Ba4CaMg3Ge4 (Pm)

Ba4CaMg3Ge4 was derived from BaCaGe (Pnma) by replacing 75% of the Ca by Mg in an ordered pattern.

Method
The geometry is from HSE06 (VASP, 520 eV cutoff) under symmetry constraints. Single-point runs followed with GLLB-SC (GPAW). Values from r2SCAN (VASP) and the machine-learned potential PET-OMAD-S follow a separate relaxation.

Computing times, on virtual CPUs of a shared Intel Xeon server
Method | k-points | One run
HSE06 (VASP) | 2×3×2 | not given
r2SCAN (VASP) | 3×5×3 | not given
GLLB-SC (GPAW) | 3×5×3 | 4.1 min on 2 CPUs
PET-OMAD-S | n/a | under 1 s on 1 CPU
One run is the wall time to compute the 12-atom cell from scratch, at fixed geometry with those k-points, plus any analysis of its bands, orbitals and charges, which differs between methods. Semilocal runs correct the energies, forces and stresses of HSE06 (VASP) for a coarse k-mesh, and a single run's time leaves them out.

The HSE06 k-mesh is coarse, which can put its gap about 0.1 eV off.

Structure
The crystal is monoclinic (Pm). Its primitive cell in extended XYZ format, in Å:
12
Lattice="8.2936 0 -0.0806 0 4.8437 0 -0.0876 0 8.8922" pbc="T T T"
Ca 5.349 1.211 0.569
Mg 2.935 3.633 8.283
Mg 7.058 3.633 4.949
Mg 1.065 1.211 3.907
Ge 6.549 1.211 3.501
Ge 1.644 3.633 5.36
Ge 5.849 3.633 7.756
Ge 2.337 1.211 0.939
Ba 4.236 1.211 5.962
Ba 3.904 3.633 2.874
Ba 8.241 3.633 1.584
Ba 0.068 1.211 7.186

Stability
At 0 K, PET-OMAD-S finds no imaginary vibration in a supercell of 24 atoms. Its HSE06 energy of mixing from BaCaGe and BaMgGe in the Pnma structure is +9 meV/atom.

Properties
Property | Method and value
Band gap (eV) | HSE06 gives 0.42, r2SCAN gives 0.33, GLLB-SC gives 0.53
Formation energy (eV/atom) | HSE06 gives −0.574, r2SCAN gives −0.615, PET-OMAD-S gives −0.537
Volume per atom (Å³) | HSE06 gives 29.76, r2SCAN gives 29.70, PET-OMAD-S gives 28.62
Bulk modulus (GPa) | PET-OMAD-S gives 33
Harmonic-mean electron mass (m_e) | r2SCAN gives 0.410

In HSE06 the gap is nearly direct.